Relaxed structures: Pb5S2Se2Te

Hydrostatic pressure was applied to Pb5S2Se2Te. The atoms and the lattice relaxed at each pressure.

Pb5S2Se2Te (I-4m2), at 0.5 GPa, relaxed in PBEsol (VASP):
{"group": "I-4m2", "cell": {"a": 5.388, "c": 21.604}, "sites": [["Pb", "2a", 0, 0, 0], ["Pb", "4e", 0, 0, 0.1793], ["Pb", "4e", 0, 0, 0.4186], ["S", "4f", 0, 0.5, 0.5471], ["Se", "4f", 0, 0.5, 0.1321], ["Te", "2d", 0, 0.5, 0.75]]}

Pb5S2Se2Te (I-4m2), at 1 GPa, relaxed in PBEsol (VASP):
{"group": "I-4m2", "cell": {"a": 5.401, "c": 20.809}, "sites": [["Pb", "2a", 0, 0, 0], ["Pb", "4e", 0, 0, 0.1804], ["Pb", "4e", 0, 0, 0.416], ["S", "4f", 0, 0.5, 0.5478], ["Se", "4f", 0, 0.5, 0.1362], ["Te", "2d", 0, 0.5, 0.75]]}
